Relaxed structures: Ba2ZrTaO6

In Ba2ZrTaO6, every Zr atom was replaced by Ti or Hf. Each began in the structure of Ba2ZrTaO6, and the atoms and the lattice relaxed within its symmetry.

Ba2ZrTaO6 (P4/mmm), relaxed in PBEsol+U (VASP):
{"group": "P4/mmm", "cell": {"a": 5.837, "c": 4.125}, "sites": [["Ba", "2f", 0, 0.5, 0], ["O", "1a", 0, 0, 0], ["O", "1c", 0.5, 0.5, 0], ["O", "4k", 0.2437, 0.2437, 0.5], ["Ta", "1b", 0, 0, 0.5], ["Zr", "1d", 0.5, 0.5, 0.5]]}

Ba2ZrTaO6 (P4/mmm), relaxed in r2SCAN+D3(BJ) (our DFT code):
{"group": "P4/mmm", "cell": {"a": 5.854, "c": 4.137}, "sites": [["Ba", "2f", 0, 0.5, 0], ["O", "1a", 0, 0, 0], ["O", "1c", 0.5, 0.5, 0], ["O", "4k", 0.2432, 0.2432, 0.5], ["Ta", "1b", 0, 0, 0.5], ["Zr", "1d", 0.5, 0.5, 0.5]]}

Ba2TiTaO6 (P4/mmm), relaxed in r2SCAN (our DFT code):
{"group": "P4/mmm", "cell": {"a": 5.731, "c": 4.052}, "sites": [["Ba", "2f", 0, 0.5, 0], ["O", "1a", 0, 0, 0], ["O", "1c", 0.5, 0.5, 0], ["O", "4k", 0.2476, 0.2476, 0.5], ["Ta", "1b", 0, 0, 0.5], ["Ti", "1d", 0.5, 0.5, 0.5]]}

Ba2TiTaO6 (P4/mmm), relaxed in PBEsol (our DFT code):
{"group": "P4/mmm", "cell": {"a": 5.693, "c": 4.031}, "sites": [["Ba", "2f", 0, 0.5, 0], ["O", "1a", 0, 0, 0], ["O", "1c", 0.5, 0.5, 0], ["O", "4k", 0.2488, 0.2488, 0.5], ["Ta", "1b", 0, 0, 0.5], ["Ti", "1d", 0.5, 0.5, 0.5]]}

Ba2TiTaO6 (P4/mmm), relaxed in PBEsol+U (VASP):
{"group": "P4/mmm", "cell": {"a": 5.715, "c": 4.043}, "sites": [["Ba", "2f", 0, 0.5, 0], ["O", "1a", 0, 0, 0], ["O", "1c", 0.5, 0.5, 0], ["O", "4k", 0.2481, 0.2481, 0.5], ["Ta", "1b", 0, 0, 0.5], ["Ti", "1d", 0.5, 0.5, 0.5]]}

Ba2TiTaO6 (P4/mmm), relaxed in r2SCAN+D3(BJ) (our DFT code):
{"group": "P4/mmm", "cell": {"a": 5.713, "c": 4.041}, "sites": [["Ba", "2f", 0, 0.5, 0], ["O", "1a", 0, 0, 0], ["O", "1c", 0.5, 0.5, 0], ["O", "4k", 0.2479, 0.2479, 0.5], ["Ta", "1b", 0, 0, 0.5], ["Ti", "1d", 0.5, 0.5, 0.5]]}

Ba2HfTaO6 (P4/mmm), relaxed in PBEsol+U (VASP):
{"group": "P4/mmm", "cell": {"a": 5.809, "c": 4.108}, "sites": [["Ba", "2f", 0, 0.5, 0], ["Hf", "1d", 0.5, 0.5, 0.5], ["O", "1a", 0, 0, 0], ["O", "1c", 0.5, 0.5, 0], ["O", "4k", 0.2461, 0.2461, 0.5], ["Ta", "1b", 0, 0, 0.5]]}

Ba2HfTaO6 (P4/mmm), relaxed in r2SCAN+D3(BJ) (our DFT code):
{"group": "P4/mmm", "cell": {"a": 5.832, "c": 4.124}, "sites": [["Ba", "2f", 0, 0.5, 0], ["Hf", "1d", 0.5, 0.5, 0.5], ["O", "1a", 0, 0, 0], ["O", "1c", 0.5, 0.5, 0], ["O", "4k", 0.2455, 0.2455, 0.5], ["Ta", "1b", 0, 0, 0.5]]}

Ba2TiTaO6 (P4/mmm), held on the lattice of Ba2ZrTaO6, relaxed in r2SCAN (our DFT code):
{"group": "P4/mmm", "cell": {"a": 5.869, "c": 4.148}, "sites": [["Ba", "2f", 0, 0.5, 0], ["O", "1a", 0, 0, 0], ["O", "1c", 0.5, 0.5, 0], ["O", "4k", 0.2448, 0.2448, 0.5], ["Ta", "1b", 0, 0, 0.5], ["Ti", "1d", 0.5, 0.5, 0.5]]}

Ba2TiTaO6 (P4/mmm), held on the lattice of Ba2ZrTaO6, relaxed in PBEsol (our DFT code):
{"group": "P4/mmm", "cell": {"a": 5.836, "c": 4.124}, "sites": [["Ba", "2f", 0, 0.5, 0], ["O", "1a", 0, 0, 0], ["O", "1c", 0.5, 0.5, 0], ["O", "4k", 0.2462, 0.2462, 0.5], ["Ta", "1b", 0, 0, 0.5], ["Ti", "1d", 0.5, 0.5, 0.5]]}

Ba2TiTaO6 (P4/mmm), held on the lattice of Ba2ZrTaO6, relaxed in PBEsol+U (VASP):
{"group": "P4/mmm", "cell": {"a": 5.837, "c": 4.125}, "sites": [["Ba", "2f", 0, 0.5, 0], ["O", "1a", 0, 0, 0], ["O", "1c", 0.5, 0.5, 0], ["O", "4k", 0.246, 0.246, 0.5], ["Ta", "1b", 0, 0, 0.5], ["Ti", "1d", 0.5, 0.5, 0.5]]}

Ba2TiTaO6 (P4/mmm), held on the lattice of Ba2ZrTaO6, relaxed in r2SCAN+D3(BJ) (our DFT code):
{"group": "P4/mmm", "cell": {"a": 5.854, "c": 4.137}, "sites": [["Ba", "2f", 0, 0.5, 0], ["O", "1a", 0, 0, 0], ["O", "1c", 0.5, 0.5, 0], ["O", "4k", 0.2451, 0.2451, 0.5], ["Ta", "1b", 0, 0, 0.5], ["Ti", "1d", 0.5, 0.5, 0.5]]}
